Magnetic moments of GdGaSb2 (P6/mmm)

The starting structure is that of LaGaBi2 (P6/mmm), with La replaced by Gd, and Bi replaced by Sb.

VASP relaxed the atoms and the lattice in PBE+U, with PBE PAW potentials (Ga_d, Sb, Gd), a 520 eV cutoff, Gaussian smearing of 0.1 eV, U = 6 eV on Gd f and 2×2×6 k-points along the computed cell's own vectors. The spins are collinear and spin–orbit coupling is left out, so no moment has an orbital part. An atom's moment is the part within a sphere round it, so the atoms' moments needn't add up to the cell's. In a test, a search of spin orders like the one below ended with antiparallel spins for three in four known antiferromagnets, and with parallel ones for seven in eight ferromagnets.

Computing times, on virtual CPUs of a shared Intel Xeon server
Method | k-points | Work | Runs | Total CPU time
PBE+U (VASP) | 2×2×6 | 1 cell of 24 atoms, relaxed | 6 | 12 h
A total includes any relaxation, mostly from another method's geometry, and further runs for band edges, spin states, other properties or references, whose cells and meshes can differ.

The PBE+U formation energy is against the pure elements, each relaxed by the same method, and has no fitted corrections. In a test on known compounds, such values lay typically 0.05 eV per atom from measured enthalpies, and over 0.18 in one case of ten. It doesn't show whether the crystal is stable against other compounds.

Property | Method and value
Net spin moment of the 24-atom cell | PBE+U gives 0.00 μB
Formation energy | PBE+U gives −0.592 eV/atom
Volume | PBE+U gives 26.32 Å³ per atom

In PBE+U the state given has antiparallel spins that cancel, and no gap or one of under 0.1 eV. Its spins started with sizes of 7 μB on Gd. The crystal was first relaxed from a start with parallel spins, and two other patterns of signs were then tried at that geometry. The lower lay 9 meV per atom of Gd below the first state, so it was relaxed in its turn and is the one given. The first had parallel spins, with a net moment of 42.06 μB for this cell. So small a difference leaves the true order open. The relaxation kept the symmetry of the atoms and their starting spins. Any distortions of under 0.02 Å were then averaged out.

The crystal is hexagonal (P6/mmm). Its 24-atom cell in JSON:
{"lattice_angstrom": [[13.1638, 0.0, 0.0], [-6.5819, 11.4002, 0.0], [0.0, 0.0, 4.2098]], "species": ["Ga", "Ga", "Ga", "Ga", "Ga", "Ga", "Sb", "Sb", "Sb", "Sb", "Sb", "Sb", "Sb", "Sb", "Sb", "Sb", "Sb", "Sb", "Gd", "Gd", "Gd", "Gd", "Gd", "Gd"], "fractional": [[0.8131, 0.0, 0.5], [0.0, 0.8131, 0.5], [0.1869, 0.1869, 0.5], [0.1869, 0.0, 0.5], [0.0, 0.1869, 0.5], [0.8131, 0.8131, 0.5], [0.6692, 0.0, 0.0], [0.0, 0.6692, 0.0], [0.3308, 0.3308, 0.0], [0.3308, 0.0, 0.0], [0.0, 0.3308, 0.0], [0.6692, 0.6692, 0.0], [0.5, 0.0, 0.5], [0.0, 0.5, 0.5], [0.5, 0.5, 0.5], [0.3333, 0.6667, 0.0], [0.6667, 0.3333, 0.0], [0.0, 0.0, 0.0], [0.228, 0.4561, 0.5], [0.5439, 0.772, 0.5], [0.228, 0.772, 0.5], [0.772, 0.5439, 0.5], [0.772, 0.228, 0.5], [0.4561, 0.228, 0.5]]}

Spin moments in μB, in the same order of atoms:
PBE+U: 0.00 0.00 0.00 0.00 0.00 0.00 0.00 0.00 0.00 0.00 0.00 0.00 0.00 0.00 0.00 −0.06 0.06 0.00 6.92 6.92 6.92 −6.92 −6.92 −6.92